Relaxed structures: Cd3SeTe2

A uniaxial stress strained Cd3SeTe2 along [0001]. Positive strain is tensile. The atoms and the rest of the lattice relaxed, so that the only stress is the imposed one.

Cd3SeTe2 (P3m1), -1% uniaxial strain along [0001], relaxed in r2SCAN (VASP):
{"group": "P3m1", "cell": {"a": 4.551, "c": 22.063}, "sites": [["Cd", "1a", 0, 0, 0.1697], ["Cd", "1a", 0, 0, 0.4965], ["Cd", "1a", 0, 0, 0.843], ["Cd", "1b", "1/3", "2/3", 0.3228], ["Cd", "1b", "1/3", "2/3", 0.6698], ["Cd", "1b", "1/3", "2/3", 0.9961], ["Se", "1a", 0, 0, 0.2901], ["Se", "1a", 0, 0, 0.9634], ["Te", "1a", 0, 0, 0.6246], ["Te", "1b", "1/3", "2/3", 0.1247], ["Te", "1b", "1/3", "2/3", 0.4514], ["Te", "1b", "1/3", "2/3", 0.7979]]}

Cd3SeTe2 (P3m1), -1% uniaxial strain along [0001], relaxed in PBEsol (Quantum ESPRESSO):
{"group": "P3m1", "cell": {"a": 4.513, "c": 21.874}, "sites": [["Cd", "1a", 0, 0, 0.1699], ["Cd", "1a", 0, 0, 0.4965], ["Cd", "1a", 0, 0, 0.8432], ["Cd", "1b", "1/3", "2/3", 0.3225], ["Cd", "1b", "1/3", "2/3", 0.6698], ["Cd", "1b", "1/3", "2/3", 0.9959], ["Se", "1a", 0, 0, 0.2903], ["Se", "1a", 0, 0, 0.9636], ["Te", "1a", 0, 0, 0.6246], ["Te", "1b", "1/3", "2/3", 0.1247], ["Te", "1b", "1/3", "2/3", 0.4513], ["Te", "1b", "1/3", "2/3", 0.7979]]}

Cd3SeTe2 (P3m1), +1% uniaxial strain along [0001], relaxed in r2SCAN (VASP):
{"group": "P3m1", "cell": {"a": 4.523, "c": 22.509}, "sites": [["Cd", "1a", 0, 0, 0.1705], ["Cd", "1a", 0, 0, 0.4975], ["Cd", "1a", 0, 0, 0.8437], ["Cd", "1b", "1/3", "2/3", 0.3239], ["Cd", "1b", "1/3", "2/3", 0.6706], ["Cd", "1b", "1/3", "2/3", 0.997], ["Se", "1a", 0, 0, 0.2891], ["Se", "1a", 0, 0, 0.9623], ["Te", "1a", 0, 0, 0.6239], ["Te", "1b", "1/3", "2/3", 0.1239], ["Te", "1b", "1/3", "2/3", 0.4508], ["Te", "1b", "1/3", "2/3", 0.797]]}

Cd3SeTe2 (P3m1), +1% uniaxial strain along [0001], relaxed in PBEsol (Quantum ESPRESSO):
{"group": "P3m1", "cell": {"a": 4.485, "c": 22.316}, "sites": [["Cd", "1a", 0, 0, 0.1706], ["Cd", "1a", 0, 0, 0.4976], ["Cd", "1a", 0, 0, 0.8437], ["Cd", "1b", "1/3", "2/3", 0.3237], ["Cd", "1b", "1/3", "2/3", 0.6706], ["Cd", "1b", "1/3", "2/3", 0.9969], ["Se", "1a", 0, 0, 0.2892], ["Se", "1a", 0, 0, 0.9623], ["Te", "1a", 0, 0, 0.6238], ["Te", "1b", "1/3", "2/3", 0.1238], ["Te", "1b", "1/3", "2/3", 0.4507], ["Te", "1b", "1/3", "2/3", 0.7969]]}

Cd3SeTe2 (P3m1), +2% uniaxial strain along [0001], relaxed in r2SCAN (VASP):
{"group": "P3m1", "cell": {"a": 4.51, "c": 22.732}, "sites": [["Cd", "1a", 0, 0, 0.1708], ["Cd", "1a", 0, 0, 0.4979], ["Cd", "1a", 0, 0, 0.8439], ["Cd", "1b", "1/3", "2/3", 0.3244], ["Cd", "1b", "1/3", "2/3", 0.671], ["Cd", "1b", "1/3", "2/3", 0.9975], ["Se", "1a", 0, 0, 0.2887], ["Se", "1a", 0, 0, 0.9618], ["Te", "1a", 0, 0, 0.6235], ["Te", "1b", "1/3", "2/3", 0.1235], ["Te", "1b", "1/3", "2/3", 0.4505], ["Te", "1b", "1/3", "2/3", 0.7965]]}

Cd3SeTe2 (P3m1), +2% uniaxial strain along [0001], relaxed in PBEsol (Quantum ESPRESSO):
{"group": "P3m1", "cell": {"a": 4.472, "c": 22.537}, "sites": [["Cd", "1a", 0, 0, 0.171], ["Cd", "1a", 0, 0, 0.498], ["Cd", "1a", 0, 0, 0.844], ["Cd", "1b", "1/3", "2/3", 0.3242], ["Cd", "1b", "1/3", "2/3", 0.671], ["Cd", "1b", "1/3", "2/3", 0.9973], ["Se", "1a", 0, 0, 0.2888], ["Se", "1a", 0, 0, 0.9618], ["Te", "1a", 0, 0, 0.6235], ["Te", "1b", "1/3", "2/3", 0.1234], ["Te", "1b", "1/3", "2/3", 0.4504], ["Te", "1b", "1/3", "2/3", 0.7965]]}

Cd3SeTe2 (P3m1), +2% uniaxial strain along [0001], other dimensions held, relaxed in r2SCAN (VASP):
{"group": "P3m1", "cell": {"a": 4.536, "c": 22.732}, "sites": [["Cd", "1a", 0, 0, 0.1706], ["Cd", "1a", 0, 0, 0.4977], ["Cd", "1a", 0, 0, 0.8437], ["Cd", "1b", "1/3", "2/3", 0.3242], ["Cd", "1b", "1/3", "2/3", 0.6708], ["Cd", "1b", "1/3", "2/3", 0.9973], ["Se", "1a", 0, 0, 0.2888], ["Se", "1a", 0, 0, 0.9619], ["Te", "1a", 0, 0, 0.6237], ["Te", "1b", "1/3", "2/3", 0.1238], ["Te", "1b", "1/3", "2/3", 0.4507], ["Te", "1b", "1/3", "2/3", 0.7968]]}

Cd3SeTe2 (P3m1), +2% uniaxial strain along [0001], other dimensions held, relaxed in PBEsol (Quantum ESPRESSO):
{"group": "P3m1", "cell": {"a": 4.5, "c": 22.537}, "sites": [["Cd", "1a", 0, 0, 0.1707], ["Cd", "1a", 0, 0, 0.4978], ["Cd", "1a", 0, 0, 0.8437], ["Cd", "1b", "1/3", "2/3", 0.3241], ["Cd", "1b", "1/3", "2/3", 0.6708], ["Cd", "1b", "1/3", "2/3", 0.9972], ["Se", "1a", 0, 0, 0.2889], ["Se", "1a", 0, 0, 0.9619], ["Te", "1a", 0, 0, 0.6237], ["Te", "1b", "1/3", "2/3", 0.1237], ["Te", "1b", "1/3", "2/3", 0.4507], ["Te", "1b", "1/3", "2/3", 0.7967]]}
